Hf2TaNbMn4 (P4/mmm)

This crystal was built from HfTaMn2 (P4/mmm) by making a 1 + 1 superlattice of Ta and Nb (001) planes.

How was it computed?
r2SCAN: meta-GGA DFT (VASP), gave the structure
PBEsol: plane-wave DFT (VASP), relaxed for itself
PBEsol+SOC: plane-wave DFT (VASP), at the r2SCAN geometry

Computing times, on virtual CPUs of a shared Intel Xeon server
Method | k-points | One run
r2SCAN (VASP) | 12×12×3 | not given
PBEsol (VASP) | 12×12×3 | not given
PBEsol+SOC (VASP) | 12×12×3 | not given
SCAN (GPAW) | 12×12×3 | 5.7 min on 8 CPUs
PBEsol+DMFT (w2dynamics) | 12×12×4 | not given
One run is the wall time to compute the 8-atom cell from scratch, at fixed geometry with those k-points, plus any analysis of its bands, orbitals and charges, which differs between methods. DMFT's k-points and times are for primitive cells, which can have fewer atoms, and one run covers its bands and all the iterations of its loop.

r2SCAN tends to overstate a metal's moments. The formation energy's elemental references include antiferromagnetic fcc Mn. Optical values are for the mean permittivity over polarisations, from direct transitions, broadened by 0.1 eV or more, and lack excitons, local fields and phonons. They have a k-mesh of their own (20×20×6), which can leave them a few per cent off. Free electrons have Gaussian fillings of 0.2 eV here, and an assumed damping of 0.1 eV. In tests on known metals, the reflectance of orange or red light was typically 5 points off, but up to 30 in coloured ones such as copper and gold. The spins were started parallel, and another order may lie lower.

Where are the atoms?
The crystal is tetragonal, P4/mmm (No. 123), with a = 3.091 Å, c = 12.411 Å. Its sites are Mn 2h (1/2, 1/2, 0.1193), 2h (1/2, 1/2, 0.3805); Hf 2g (0, 0, 0.2507); Nb 1a (0, 0, 0); Ta 1b (0, 0, 1/2).

What does the calculation predict?
Property | r2SCAN | PBEsol | PBEsol+SOC
Formation energy (eV/atom) | −0.035 | −0.211 | n/a
Spin moment per atom (μB) | 0.13 | 0.10 | 0.11
Volume per atom (Å³) | 14.82 | 14.44 | n/a
Reflectance at 589 nm (%) | 54.4 | 60.6 | n/a
Refractive index at 589 nm | 4.81 | 4.48 | n/a

It has no band gap in r2SCAN, and the states at the Fermi level are mainly Mn d. In GPAW, PBEsol gives a refractive index at 589 nm of 4.08 (while in VASP it gives 4.48). OFR2 in the program VASP has no result, as it failed a test of convergence. Dynamical mean-field theory (PBEsol+DMFT in w2dynamics; U = 6 eV and J = 0.76 eV on Mn d; U = 3 eV and J = 0.48 eV on Nb d) describes the paramagnet at 600 K. Such results depend on U and J. The paramagnet is a Fermi liquid. It has a mass enhancement of 1.4 and no large unscreened d moment.

What is known of its stability?
At 0 K, the machine-learned potential PET-OMat-S finds no imaginary vibration in a supercell of 32 atoms.